Relaxed structures: Fe2Co3Ni3

In Fe2Co3Ni3, every Fe atom was replaced by Cu or Ru. Each began in the structure of Fe2Co3Ni3, and the atoms and the lattice relaxed within its symmetry.

Ru2Co3Ni3 (P-4m2), held on the lattice of Fe2Co3Ni3, spin-polarized, relaxed in PBEsol (VASP):
{"group": "P-4m2", "cell": {"a": 3.506, "c": 6.877}, "sites": [["Co", "1c", 0.5, 0.5, 0.5], ["Co", "2g", 0, 0.5, 0.7496], ["Ni", "1b", 0.5, 0.5, 0], ["Ni", "2g", 0, 0.5, 0.2511], ["Ru", "1a", 0, 0, 0], ["Ru", "1d", 0, 0, 0.5]]}
